Relaxed structures: ScIn3S6

In ScIn3S6, one In atom in 12 (site 1 of 3) was replaced by Ti or Ga. All runs used one cell of 40 atoms, in which the atoms and the lattice relaxed.

Ti substituting for In (site 1 of 3) in ScIn3S6 (R3), 1 in 12, spin-polarized, relaxed in r2SCAN:
{"group": "R3", "cell": {"a": 13.106, "c": 17.62}, "sites": [["In", "3a", 0, 0, 0.2958], ["In", "3a", 0, 0, 0.5022], ["In", "9b", 0.001, 0.5, 0.5017], ["In", "9b", 0.1667, 0.3336, 0.128], ["In", "9b", 0.1669, 0.334, 0.6301], ["S", "9b", 0.0003, 0.1468, 0.8985], ["S", "9b", 0.0005, 0.6507, 0.9018], ["S", "9b", 0.0026, 0.3493, 0.3995], ["S", "9b", 0.0043, 0.8493, 0.4007], ["S", "9b", 0.0111, 0.8397, 0.7366], ["S", "9b", 0.0169, 0.1855, 0.2352], ["S", "9b", 0.1671, 0.4838, 0.2343], ["S", "9b", 0.1699, 0.6834, 0.7338], ["Sc", "3a", 0, 0, 0.999], ["Sc", "9b", 0.1668, 0.8295, 0.3342], ["Ti", "3a", 0, 0, 0.8017]]}

Ti substituting for In (site 1 of 3) in ScIn3S6 (R3), 1 in 12, spin-polarized, relaxed in PBEsol:
{"group": "R3", "cell": {"a": 13.043, "c": 17.449}, "sites": [["In", "3a", 0, 0, 0.2947], ["In", "3a", 0, 0, 0.5031], ["In", "9b", 0.1662, 0.334, 0.8356], ["In", "9b", 0.1668, 0.3339, 0.1269], ["In", "9b", 0.1671, 0.335, 0.6287], ["S", "9b", 0.0005, 0.6494, 0.9021], ["S", "9b", 0.0017, 0.1458, 0.8981], ["S", "9b", 0.003, 0.35, 0.3988], ["S", "9b", 0.0052, 0.8504, 0.4006], ["S", "9b", 0.0115, 0.8422, 0.7374], ["S", "9b", 0.0194, 0.1878, 0.2359], ["S", "9b", 0.1674, 0.4824, 0.2347], ["S", "9b", 0.1705, 0.6841, 0.7335], ["Sc", "3a", 0, 0, 0.9991], ["Sc", "9b", 0.1664, 0.8281, 0.3357], ["Ti", "3a", 0, 0, 0.8018]]}

Ga substituting for In (site 1 of 3) in ScIn3S6 (R3), 1 in 12, relaxed in r2SCAN:
{"group": "R3", "cell": {"a": 13.09, "c": 17.635}, "sites": [["Ga", "3a", 0, 0, 0.7931], ["In", "3a", 0, 0, 0.2956], ["In", "3a", 0, 0, 0.5017], ["In", "9b", 0.0004, 0.5002, 0.795], ["In", "9b", 0.0041, 0.5018, 0.5025], ["In", "9b", 0.166, 0.3343, 0.6296], ["S", "9b", 0.0005, 0.6506, 0.9025], ["S", "9b", 0.0031, 0.3495, 0.4002], ["S", "9b", 0.0042, 0.8492, 0.4008], ["S", "9b", 0.0115, 0.8392, 0.7365], ["S", "9b", 0.0154, 0.1852, 0.2354], ["S", "9b", 0.1467, 0.0019, 0.8985], ["S", "9b", 0.1677, 0.484, 0.2344], ["S", "9b", 0.1698, 0.6844, 0.7346], ["Sc", "3a", 0, 0, 0.9992], ["Sc", "9b", 0.1672, 0.8309, 0.3341]]}

Ga substituting for In (site 1 of 3) in ScIn3S6 (R3), 1 in 12, relaxed in PBEsol:
{"group": "R3", "cell": {"a": 13.022, "c": 17.482}, "sites": [["Ga", "3a", 0, 0, 0.7944], ["In", "3a", 0, 0, 0.2943], ["In", "3a", 0, 0, 0.5023], ["In", "9b", 0.0004, 0.5001, 0.7941], ["In", "9b", 0.0044, 0.5016, 0.5031], ["In", "9b", 0.1662, 0.3337, 0.6288], ["S", "9b", 0.0011, 0.6495, 0.9025], ["S", "9b", 0.0037, 0.3504, 0.3999], ["S", "9b", 0.0047, 0.8501, 0.4005], ["S", "9b", 0.0122, 0.8392, 0.7361], ["S", "9b", 0.0166, 0.187, 0.2358], ["S", "9b", 0.145, 0.0023, 0.8985], ["S", "9b", 0.168, 0.4826, 0.2346], ["S", "9b", 0.1704, 0.6854, 0.7345], ["Sc", "3a", 0, 0, 0.0009], ["Sc", "9b", 0.1667, 0.8302, 0.3352]]}
